Relaxed structures: InGa3P4

In InGa3P4, one P atom in 16 (next to 4 Ga) was replaced by N, Ge or Te. All runs used one cell of 32 atoms, in which the atoms and the lattice relaxed.

N substituting for P (next to 4 Ga) in InGa3P4 (Amm2), 1 in 16, relaxed in r2SCAN:
{"group": "Imm2", "cell": {"a": 7.807, "b": 15.561, "c": 11.02}, "sites": [["Ga", "4c", 0.2224, 0.5, 0.734], ["Ga", "4c", 0.2495, 0, 0.7511], ["Ga", "4d", 0, 0.1236, 0.4913], ["Ga", "4d", 0, 0.3898, 0.5175], ["Ga", "8e", 0.2492, 0.2529, 0.2525], ["In", "4d", 0, 0.124, 0], ["In", "4d", 0, 0.3747, 0.9991], ["N", "2b", 0, 0.5, 0.6252], ["P", "2a", 0, 0, 0.1386], ["P", "2a", 0, 0, 0.6232], ["P", "2b", 0, 0.5, 0.1365], ["P", "4d", 0, 0.2503, 0.1371], ["P", "4d", 0, 0.2504, 0.6249], ["P", "8e", 0.2342, 0.3779, 0.3766], ["P", "8e", 0.246, 0.1231, 0.3626]]}

N substituting for P (next to 4 Ga) in InGa3P4 (Amm2), 1 in 16, relaxed in PBEsol:
{"group": "Imm2", "cell": {"a": 7.785, "b": 15.515, "c": 10.978}, "sites": [["Ga", "4c", 0.2213, 0.5, 0.7337], ["Ga", "4c", 0.249, 0, 0.7511], ["Ga", "4d", 0, 0.1236, 0.4909], ["Ga", "4d", 0, 0.3899, 0.5179], ["Ga", "8e", 0.2497, 0.2531, 0.2525], ["In", "4d", 0, 0.1237, 0.0001], ["In", "4d", 0, 0.3746, 0.9991], ["N", "2b", 0, 0.5, 0.6253], ["P", "2a", 0, 0, 0.1397], ["P", "2a", 0, 0, 0.623], ["P", "2b", 0, 0.5, 0.1365], ["P", "4d", 0, 0.2501, 0.1371], ["P", "4d", 0, 0.2503, 0.6245], ["P", "8e", 0.2339, 0.3779, 0.3769], ["P", "8e", 0.2463, 0.123, 0.3623]]}

Ge substituting for P (next to 4 Ga) in InGa3P4 (Amm2), 1 in 16, relaxed in r2SCAN:
{"group": "Imm2", "cell": {"a": 7.847, "b": 15.781, "c": 11.242}, "sites": [["Ga", "4c", 0.2488, 0, 0.2559], ["Ga", "4c", 0.25, 0, 0.7505], ["Ga", "4d", 0, 0.1257, 0.5038], ["Ga", "4d", 0, 0.3739, 0.4967], ["Ga", "8e", 0.2487, 0.251, 0.7489], ["Ge", "2b", 0, 0.5, 0.6219], ["In", "4d", 0, 0.1246, 0.9985], ["In", "4d", 0, 0.3746, 0], ["P", "2a", 0, 0, 0.1362], ["P", "2a", 0, 0, 0.6253], ["P", "2b", 0, 0.5, 0.1354], ["P", "4d", 0, 0.2492, 0.1355], ["P", "4d", 0, 0.2506, 0.6239], ["P", "8e", 0.2371, 0.1255, 0.3718], ["P", "8e", 0.2407, 0.3737, 0.3671]]}

Ge substituting for P (next to 4 Ga) in InGa3P4 (Amm2), 1 in 16, relaxed in PBEsol:
{"group": "Imm2", "cell": {"a": 7.82, "b": 15.736, "c": 11.204}, "sites": [["Ga", "4c", 0.2491, 0, 0.256], ["Ga", "4c", 0.2496, 0, 0.7506], ["Ga", "4d", 0, 0.1258, 0.5043], ["Ga", "4d", 0, 0.3738, 0.4965], ["Ga", "8e", 0.2483, 0.2511, 0.7489], ["Ge", "2b", 0, 0.5, 0.6218], ["In", "4d", 0, 0.1246, 0.9986], ["In", "4d", 0, 0.3745, 0.9998], ["P", "2a", 0, 0, 0.1362], ["P", "2a", 0, 0, 0.6254], ["P", "2b", 0, 0.5, 0.1352], ["P", "4d", 0, 0.2492, 0.1354], ["P", "4d", 0, 0.2508, 0.6238], ["P", "8e", 0.2369, 0.1255, 0.3719], ["P", "8e", 0.2408, 0.3737, 0.3671]]}

Te substituting for P (next to 4 Ga) in InGa3P4 (Amm2), 1 in 16, relaxed in r2SCAN:
{"group": "Imm2", "cell": {"a": 7.952, "b": 15.913, "c": 11.264}, "sites": [["Ga", "4c", 0.2261, 0, 0.2658], ["Ga", "4c", 0.25, 0.5, 0.2493], ["Ga", "4d", 0, 0.125, 0.5044], ["Ga", "4d", 0, 0.3604, 0.4829], ["Ga", "8e", 0.2497, 0.2516, 0.7484], ["In", "4d", 0, 0.1265, 0.9998], ["In", "4d", 0, 0.3755, 0.0006], ["P", "2a", 0, 0, 0.1344], ["P", "2a", 0, 0, 0.626], ["P", "2b", 0, 0.5, 0.1364], ["P", "4d", 0, 0.2495, 0.6248], ["P", "4d", 0, 0.2502, 0.1361], ["P", "8e", 0.2369, 0.1267, 0.3741], ["P", "8e", 0.2441, 0.3736, 0.3657], ["Te", "2b", 0, 0.5, 0.623]]}

Te substituting for P (next to 4 Ga) in InGa3P4 (Amm2), 1 in 16, relaxed in PBEsol:
{"group": "Imm2", "cell": {"a": 7.929, "b": 15.86, "c": 11.222}, "sites": [["Ga", "4c", 0.2263, 0.5, 0.7342], ["Ga", "4c", 0.2496, 0.5, 0.2509], ["Ga", "4d", 0, 0.1394, 0.517], ["Ga", "4d", 0, 0.375, 0.4954], ["Ga", "8e", 0.2494, 0.2484, 0.2516], ["In", "4d", 0, 0.1244, 0.9996], ["In", "4d", 0, 0.3734, 0.0002], ["P", "2a", 0, 0, 0.8637], ["P", "2b", 0, 0.5, 0.3741], ["P", "2b", 0, 0.5, 0.8662], ["P", "4d", 0, 0.2496, 0.8639], ["P", "4d", 0, 0.2504, 0.3749], ["P", "8e", 0.2369, 0.3731, 0.6257], ["P", "8e", 0.2445, 0.1263, 0.6344], ["Te", "2a", 0, 0, 0.3769]]}
